Crystal record: Sr4Ga3Ge (Pmm2)

The starting structure is a calculated one from the Alexandria database (agm006102540).

VASP relaxed the cell in r2SCAN, with PBE PAW potentials (Ga_d, Ge_d, Sr_sv), a 500 eV cutoff, Gaussian smearing of 0.1 eV. A copy was also relaxed with PBEsol (VASP) and the machine-learned potential SevenNet-0.

Computing times, on virtual CPUs of a shared Intel Xeon server
Method | k-points | One run
r2SCAN (VASP) | 8×8×3 | not given
r2SCAN (GPAW) | 8×8×3 | 3.6 min on 8 CPUs
PBEsol (VASP) | 8×8×3 | not given
LAK (VASP) | 8×8×3 | not given
SevenNet-0 | n/a | under 1 s on 1 CPU
One run is the wall time to compute the 8-atom cell from scratch, at fixed geometry with those k-points, plus any analysis of its bands, orbitals and charges, which differs between methods.

The density of states is a broadened average over interpolated bands, and can be 20% or more from the value at the Fermi level itself.

The crystal is orthorhombic (Pmm2). Its primitive cell in POSCAR format:
Sr4Ga3Ge
1.0
4.3633 0 0
0 4.7305 0
0 0 11.8584
Ga Ge Sr
3 1 4
Direct
0 0 0.6983
0 0.5 0.2026
0.5 0 0.5829
0.5 0.5 0.0723
0 0 0.0004
0 0.5 0.498
0.5 0 0.2772
0.5 0.5 0.784

Formation energy (eV/atom): r2SCAN gives −0.558, PBEsol gives −0.484, SevenNet-0 gives −0.511
Volume per atom (Å³): r2SCAN gives 30.60, PBEsol gives 29.63, SevenNet-0 gives 30.90
Bulk modulus (GPa): SevenNet-0 gives 28
Density of states at E_F (states/eV per atom): r2SCAN gives 0.67, PBEsol gives 0.75

It has no band gap in r2SCAN, and the states at the Fermi level are mainly Ga p and Sr d. mBEEF in the program VASP has no result, as its relaxation didn't settle in 14 steps.

At 0 K, SevenNet-0 finds no imaginary vibration in a supercell of 64 atoms.